Relaxed structures: CaOCl

In CaOCl, a fraction x of the Cl atoms was replaced by Br. Every composition used one cell of 12 atoms with 4 of these sites, and the atoms and the lattice relaxed.

CaOCl (C2/m), relaxed in r2SCAN+D3(BJ) (our DFT code):
{"group": "C2/m", "cell": {"a": 6.174, "b": 4.378, "c": 8.555, "beta": 93.4}, "sites": [["Ca", "4i", 0.2032, 0, 0.8323], ["Cl", "4i", 0.1954, 0, 0.3325], ["O", "4g", 0, 0.3298, 0]]}

CaOCl (C2/m), relaxed in BEEF-vdW (VASP):
{"group": "C2/m", "cell": {"a": 6.367, "b": 4.416, "c": 9.02, "beta": 94.24}, "sites": [["Ca", "4i", 0.2025, 0, 0.8365], ["Cl", "4i", 0.192, 0, 0.3232], ["O", "4g", 0, 0.3277, 0]]}

CaOCl (C2/m), relaxed in HSE06+D3(BJ) (our DFT code):
{"group": "C2/m", "cell": {"a": 6.143, "b": 4.371, "c": 8.398, "beta": 93.59}, "sites": [["Ca", "4i", 0.2011, 0, 0.8299], ["Cl", "4i", 0.1983, 0, 0.3367], ["O", "4g", 0, 0.3325, 0]]}

CaOCl (C2/m), relaxed in LDA (SIESTA):
{"group": "C2/m", "cell": {"a": 6.058, "b": 4.32, "c": 8.219, "beta": 93.0}, "sites": [["Ca", "4i", 0.2029, 0, 0.8276], ["Cl", "4i", 0.1964, 0, 0.3414], ["O", "4g", 0, 0.3288, 0]]}

Ca4O4BrCl3 (Cm), relaxed in rVV10 (our DFT code):
{"group": "Cm", "cell": {"a": 18.112, "b": 4.4, "c": 6.269, "beta": 103.97}, "sites": [["Br", "2a", 0.1753, 0, 0.9555], ["Ca", "2a", 0.0803, 0.5, 0.771], ["Ca", "2a", 0.0819, 0, 0.2765], ["Ca", "2a", 0.4157, 0.5, 0.7242], ["Ca", "2a", 0.4167, 0, 0.2249], ["Cl", "2a", 0.1627, 0.5, 0.4497], ["Cl", "2a", 0.3345, 0, 0.549], ["Cl", "2a", 0.337, 0.5, 0.0516], ["O", "4b", 0.4985, 0.3268, 0.4994], ["O", "4b", 0.4995, 0.1736, 0.9994]]}

Ca4O4BrCl3 (Cm), relaxed in HSE06+D3(BJ) (our DFT code):
{"group": "Cm", "cell": {"a": 17.758, "b": 4.382, "c": 6.159, "beta": 104.36}, "sites": [["Br", "2a", 0.1753, 0, 0.9537], ["Ca", "2a", 0.0803, 0.5, 0.771], ["Ca", "2a", 0.0822, 0, 0.2769], ["Ca", "2a", 0.4154, 0.5, 0.724], ["Ca", "2a", 0.4166, 0, 0.2247], ["Cl", "2a", 0.1634, 0.5, 0.4487], ["Cl", "2a", 0.3341, 0, 0.5503], ["Cl", "2a", 0.3367, 0.5, 0.053], ["O", "4b", 0.4986, 0.3331, 0.4995], ["O", "4b", 0.4995, 0.1673, 0.9994]]}

Ca2O2BrCl (C2/m), relaxed in rVV10 (our DFT code):
{"group": "C2/m", "cell": {"a": 18.418, "b": 4.412, "c": 6.3, "beta": 104.43}, "sites": [["Br", "4i", 0.076, 0, 0.2898], ["Ca", "4i", 0.1686, 0, 0.971], ["Ca", "4i", 0.1696, 0.5, 0.4769], ["Cl", "4i", 0.0902, 0.5, 0.7964], ["O", "8j", 0.249, 0.327, 0.2496]]}

Ca2O2BrCl (C2/m), relaxed in BEEF-vdW (VASP):
{"group": "C2/m", "cell": {"a": 19.253, "b": 4.455, "c": 6.419, "beta": 102.91}, "sites": [["Br", "4i", 0.0833, 0.5, 0.7974], ["Ca", "4i", 0.172, 0.5, 0.4755], ["Ca", "4i", 0.1725, 0, 0.9802], ["Cl", "4i", 0.0971, 0, 0.305], ["O", "8j", 0.2491, 0.171, 0.7502]]}

Ca2O2BrCl (C2/m), relaxed in HSE06+D3(BJ) (our DFT code):
{"group": "C2/m", "cell": {"a": 18.109, "b": 4.387, "c": 6.19, "beta": 104.62}, "sites": [["Br", "4i", 0.0764, 0, 0.2921], ["Ca", "4i", 0.1687, 0, 0.9716], ["Ca", "4i", 0.1697, 0.5, 0.4774], ["Cl", "4i", 0.0901, 0.5, 0.7992], ["O", "8j", 0.2491, 0.333, 0.2498]]}

Ca2O2BrCl (C2/m), relaxed in LDA (SIESTA):
{"group": "C2/m", "cell": {"a": 17.89, "b": 4.32, "c": 6.11, "beta": 104.88}, "sites": [["Br", "4i", 0.0746, 0, 0.2895], ["Ca", "4i", 0.1681, 0, 0.9703], ["Ca", "4i", 0.1691, 0.5, 0.4762], ["Cl", "4i", 0.0885, 0.5, 0.7966], ["O", "8j", 0.249, 0.3286, 0.2495]]}

Ca4O4Br3Cl (Cm), relaxed in rVV10 (our DFT code):
{"group": "Cm", "cell": {"a": 18.713, "b": 4.426, "c": 6.332, "beta": 102.98}, "sites": [["Br", "2a", 0.1671, 0.5, 0.4463], ["Br", "2a", 0.1693, 0, 0.9491], ["Br", "2a", 0.3303, 0, 0.5527], ["Ca", "2a", 0.0769, 0, 0.2686], ["Ca", "2a", 0.078, 0.5, 0.7691], ["Ca", "2a", 0.4191, 0, 0.2267], ["Ca", "2a", 0.4208, 0.5, 0.7324], ["Cl", "2a", 0.3424, 0.5, 0.0576], ["O", "4b", 0.4985, 0.3271, 0.4994], ["O", "4b", 0.4995, 0.1724, 0.9993]]}

Ca4O4Br3Cl (Cm), relaxed in HSE06+D3(BJ) (our DFT code):
{"group": "Cm", "cell": {"a": 18.354, "b": 4.402, "c": 6.216, "beta": 103.37}, "sites": [["Br", "2a", 0.1698, 0.5, 0.446], ["Br", "2a", 0.3303, 0.5, 0.0519], ["Br", "2a", 0.3327, 0, 0.5551], ["Ca", "2a", 0.0793, 0, 0.2678], ["Ca", "2a", 0.0812, 0.5, 0.7737], ["Ca", "2a", 0.4217, 0, 0.2306], ["Ca", "2a", 0.4229, 0.5, 0.7313], ["Cl", "2a", 0.1582, 0, 0.9414], ["O", "4b", 0.0006, 0.3337, 0.0006], ["O", "4b", 0.0014, 0.1667, 0.5005]]}

CaOBr (C2/m), relaxed in HSE06+D3(BJ) (our DFT code):
{"group": "C2/m", "cell": {"a": 6.243, "b": 4.416, "c": 9.097, "beta": 96.38}, "sites": [["Br", "4i", 0.222, 0, 0.3334], ["Ca", "4i", 0.1908, 0, 0.8447], ["O", "4g", 0, 0.334, 0]]}
